Relaxed structures: MgZnO2

In MgZnO2, every Zn atom was replaced by Cu, Ge or Sn. Each began in the structure of MgZnO2, and the atoms and the lattice relaxed within its symmetry.

MgZnO2 (Pm), relaxed in PBE (VASP):
{"group": "Pm", "cell": {"a": 5.567, "b": 3.298, "c": 11.177, "beta": 90.02}, "sites": [["Mg", "1a", 0.6776, 0, 0.3402], ["Mg", "1b", 0.1825, 0.5, 0.9084], ["Mg", "1b", 0.8192, 0.5, 0.5898], ["Mg", "1b", 0.82, 0.5, 0.0906], ["O", "1a", 0.316, 0, 0.3417], ["O", "1a", 0.3162, 0, 0.8424], ["O", "1a", 0.6862, 0, 0.6573], ["O", "1a", 0.6896, 0, 0.1608], ["O", "1b", 0.1795, 0.5, 0.5927], ["O", "1b", 0.1836, 0.5, 0.089], ["O", "1b", 0.8089, 0.5, 0.4102], ["O", "1b", 0.8202, 0.5, 0.9104], ["Zn", "1a", 0.3216, 0, 0.6598], ["Zn", "1a", 0.3224, 0, 0.1583], ["Zn", "1a", 0.6817, 0, 0.8394], ["Zn", "1b", 0.1747, 0.5, 0.409]]}

MgGeO2 (Pm), unstable to distortion according to a learned potential, relaxed in PBE (VASP):
{"group": "Pm", "cell": {"a": 5.081, "b": 3.298, "c": 14.646, "beta": 92.81}, "sites": [["Ge", "1a", 0.2485, 0, 0.1627], ["Ge", "1a", 0.3494, 0, 0.6378], ["Ge", "1a", 0.6013, 0, 0.8818], ["Ge", "1b", 0.2914, 0.5, 0.4046], ["Mg", "1a", 0.7695, 0, 0.3204], ["Mg", "1b", 0.1095, 0.5, 0.9521], ["Mg", "1b", 0.7609, 0.5, 0.1103], ["Mg", "1b", 0.8087, 0.5, 0.5306], ["O", "1a", 0.2561, 0, 0.9093], ["O", "1a", 0.3559, 0, 0.319], ["O", "1a", 0.6343, 0, 0.561], ["O", "1a", 0.8715, 0, 0.188], ["O", "1b", 0.1539, 0.5, 0.0871], ["O", "1b", 0.1772, 0.5, 0.5786], ["O", "1b", 0.7081, 0.5, 0.9696], ["O", "1b", 0.9038, 0.5, 0.387]]}

MgSnO2 (Pm), unstable to distortion according to a learned potential, relaxed in PBE (VASP):
{"group": "Pm", "cell": {"a": 7.025, "b": 3.336, "c": 11.006, "beta": 92.15}, "sites": [["Mg", "1a", 0.6594, 0, 0.6402], ["Mg", "1b", 0.122, 0.5, 0.1071], ["Mg", "1b", 0.8353, 0.5, 0.3992], ["Mg", "1b", 0.8735, 0.5, 0.8773], ["O", "1a", 0.1976, 0, 0.186], ["O", "1a", 0.3497, 0, 0.6783], ["O", "1a", 0.7786, 0, 0.8078], ["O", "1a", 0.8022, 0, 0.3061], ["O", "1b", 0.1351, 0.5, 0.4372], ["O", "1b", 0.1734, 0.5, 0.9217], ["O", "1b", 0.7251, 0.5, 0.5578], ["O", "1b", 0.8444, 0.5, 0.0636], ["Sn", "1a", 0.3139, 0, 0.3613], ["Sn", "1a", 0.3784, 0, 0.8842], ["Sn", "1a", 0.6787, 0, 0.1355], ["Sn", "1b", 0.1326, 0.5, 0.6366]]}

MgSnO2 (Pm), held on the lattice of MgZnO2, relaxed in PBE (VASP):
{"group": "Pm", "cell": {"a": 5.567, "b": 3.298, "c": 11.177, "beta": 90.02}, "sites": [["Mg", "1a", 0.7327, 0, 0.3549], ["Mg", "1b", 0.1963, 0.5, 0.9108], ["Mg", "1b", 0.6468, 0.5, 0.5881], ["Mg", "1b", 0.9249, 0.5, 0.1288], ["O", "1a", 0.3714, 0, 0.899], ["O", "1a", 0.4016, 0, 0.2797], ["O", "1a", 0.4702, 0, 0.6047], ["O", "1a", 0.9232, 0, 0.2174], ["O", "1b", 0.2567, 0.5, 0.0834], ["O", "1b", 0.6303, 0.5, 0.4203], ["O", "1b", 0.8506, 0.5, 0.9409], ["O", "1b", 0.999, 0.5, 0.589], ["Sn", "1a", 0.1454, 0, 0.6799], ["Sn", "1a", 0.4879, 0, 0.1004], ["Sn", "1a", 0.7133, 0, 0.83], ["Sn", "1b", 0.2498, 0.5, 0.3728]]}
